Relaxed structures: La3LuO6

One point defect at a time was put into La3LuO6: O vacancy (site 5 of 6); La vacancy (site 3 of 3); Lu interstitial. The perfect cell has 30 atoms. Its lattice was held, and the atoms relaxed.

La3LuO6 (Cm), relaxed in LDA:
{"group": "Cm", "cell": {"a": 13.357, "b": 3.836, "c": 6.542, "beta": 118.66}, "sites": [["La", "2a", 0.1203, 0, 0.7896], ["La", "2a", 0.3821, 0, 0.719], ["La", "2a", 0.3837, 0.5, 0.2112], ["Lu", "2a", 0.1358, 0.5, 0.3114], ["O", "2a", 0.0063, 0.5, 0.4838], ["O", "2a", 0.1673, 0.5, 0.0202], ["O", "2a", 0.1736, 0, 0.4891], ["O", "2a", 0.3159, 0, 0.9823], ["O", "2a", 0.3217, 0.5, 0.4925], ["O", "2a", 0.4933, 0.5, 0.0009]]}

A neutral O vacancy (site 5 of 6) in La3LuO6 (Cm), 30-atom cell, relaxed in LDA:
29
Lattice="-3.1506 0 5.733 6.6784 -5.7535 0.0157 6.6784 5.7535 0.0157" pbc="T T T"
O 2.196 -1.91 0.129
O 8.832 0 0.103
O 2.196 1.91 0.129
O -0.06 0 0.16
La 4.446 -1.943 1.22
La 4.446 1.943 1.22
La 11.115 0 1.257
Lu 7.507 -3.878 1.821
Lu 7.478 0 1.781
Lu 7.507 3.878 1.821
O 5.277 0 2.705
O 5.275 -3.822 2.769
O 2.759 -1.911 2.839
O 7.461 -1.935 2.809
O 9.369 0 2.842
O 2.759 1.911 2.839
O 7.461 1.935 2.809
O 5.275 3.822 2.769
O 0.809 0 2.911
La 2.837 -3.84 4.123
La 2.83 0 4.148
La 2.837 3.84 4.123
La 5.809 -1.922 4.524
La -0.917 0 4.541
La 5.809 1.922 4.524
O 7.804 -1.91 5.647
O 7.804 1.91 5.647
O 3.396 -1.881 5.732
O 3.396 1.881 5.732

A neutral La vacancy (site 3 of 3) in La3LuO6 (Cm), 30-atom cell, spin-polarized, relaxed in LDA:
29
Lattice="-3.1506 0 5.733 6.6784 -5.7535 0.0157 6.6784 5.7535 0.0157" pbc="T T T"
O 8.336 -3.556 0.063
O 6.623 -1.556 0.111
O 13.206 0 0.128
O 6.623 1.556 0.111
O 8.336 3.556 0.063
O 9.126 0 0.193
La 4.32 -1.863 1.175
La 4.32 1.863 1.175
La 11.262 0 1.334
Lu 7.616 0 1.668
Lu 7.427 -3.741 1.936
Lu 7.427 3.741 1.936
O 5.277 -3.542 2.627
O 0.711 0 2.629
O 5.277 3.542 2.627
O 7.576 -1.801 2.838
O 7.576 1.801 2.838
O 2.697 -1.948 2.872
O 5.121 0 2.877
O 9.595 0 2.92
O 2.697 1.948 2.872
La 2.661 0 4.119
La 3.123 -3.882 4.228
La 3.123 3.882 4.228
La 5.924 -1.812 4.463
La 5.924 1.812 4.463
O 7.936 -1.984 5.626
O 0.958 0 5.635
O 7.936 1.984 5.626

A neutral Lu interstitial in La3LuO6 (Cm), 30-atom cell, relaxed in LDA:
31
Lattice="-3.1506 0 5.733 6.6784 -5.7535 0.0157 6.6784 5.7535 0.0157" pbc="T T T"
O 2.523 1.918 0.041
O 6.656 -5.481 0.108
O 6.656 -2.191 0.108
O 8.588 0.017 0.127
O 8.588 3.818 0.127
La 4.401 -1.923 1.185
La 11.08 0.005 1.201
Lu 7.617 -3.836 1.417
La 4.627 1.918 1.499
Lu 7.455 -0.172 1.925
Lu 7.455 4.008 1.925
O 7.283 1.918 2.694
O 2.691 -1.901 2.786
O 5.298 -0.134 2.781
O 9.369 -0.017 2.802
O 5.298 3.97 2.781
O 4.95 -3.836 2.91
O 7.464 -2.146 2.869
O 0.786 0.228 2.853
O 2.808 1.918 2.883
La 2.722 -3.836 4.031
La 3.117 -0.154 4.237
La 3.117 3.989 4.237
Lu 1.178 1.918 4.336
La 5.723 -1.874 4.528
La -0.955 -0.044 4.512
La 5.745 1.918 4.571
O 3.155 1.918 5.494
O 7.872 -1.934 5.618
O 1.193 0.016 5.602
O 7.691 1.918 5.669
